Trigonal Sc2GeC from first principles

This crystal was built from Ti2GaC (R3m) by replacing Ga by Ge, then replacing Ti by Sc.

How was it computed?
Our DFT code relaxed the cell in r2SCAN, with our DFT code's soft PAW datasets, plane waves to 500 eV, Gaussian smearing of 0.1 eV. A copy was also relaxed with the hybrid HSE06 (our DFT code) and PBEsol (our DFT code).

Computing times, on virtual CPUs of a shared AMD EPYC server
Method | k-points | One run
r2SCAN (our DFT code) | 14×14×14 | 81 s on 1 CPU
PBEsol (our DFT code) | 14×14×14 | 50 s on 1 CPU
r2SCAN-L (VASP) | 14×14×14 | not given
r2SCAN+SOC (our DFT code) | 14×14×14 | 87 s on 2 CPUs
HSE06 (our DFT code) | 11×11×11 | 36 s on 8 CPUs
RPA@r2SCAN (VASP) | n/a | not given
One run is the wall time to compute the 4-atom cell from scratch, at fixed geometry with those k-points, plus any analysis of its bands, orbitals and charges, which differs between methods. The RPA's time for a cell covers about twenty starts of its program, on the primitive cell and several k-meshes, which count as one run.

The formation energy's elemental references include diamond-cubic C. HSE06 tends to make a metal's bands too wide and its moments too large, so a GGA is often nearer to measurement. The density of states is a broadened average over interpolated bands, and can be 20% or more from the value at the Fermi level itself.

Where are the atoms?
The crystal is trigonal (R3m). Its primitive cell in extended XYZ format, in Å:
4
Lattice="-1.6499 2.8577 0 1.6499 2.8577 0 1.6499 -0.9526 -7.0612" pbc="T T T"
C 1.65 0.953 -5.892
Sc 1.65 2.858 -0.052
Sc 1.65 2.858 -4.633
Ge 0 3.81 -2.335

What does the calculation predict?
Formation energy (eV/atom): r2SCAN gives −0.752, HSE06 gives −0.731, PBEsol gives −0.672
Volume per atom (Å³): r2SCAN gives 16.65, HSE06 gives 16.60, PBEsol gives 16.22
Bulk modulus (GPa): HSE06 gives 107, PBEsol gives 105
Density of states at E_F (states/eV per atom): r2SCAN gives 0.22, HSE06 gives 0.19, PBEsol gives 0.33
Shear modulus (GPa): HSE06 gives 70, PBEsol gives 66
Debye temperature from elasticity (K): HSE06 gives 518, PBEsol gives 501

It has no band gap in r2SCAN. It has none in HSE06 either.

What is known of its stability?
At 0 K, r2SCAN finds no imaginary vibration at the zone centre, though the machine-learned potential MACE-MPA-0 finds it unstable, with imaginary vibration in a supercell of 64 atoms (down to 31i cm⁻¹). The RPA's numerical error is about 5 meV per atom in a crystal with a clear gap and 15 in one without, or at times three times that, so it doesn't resolve smaller differences. In RPA@r2SCAN (VASP), at the r2SCAN geometry, this crystal's formation energy from the elements is −0.679 eV/atom.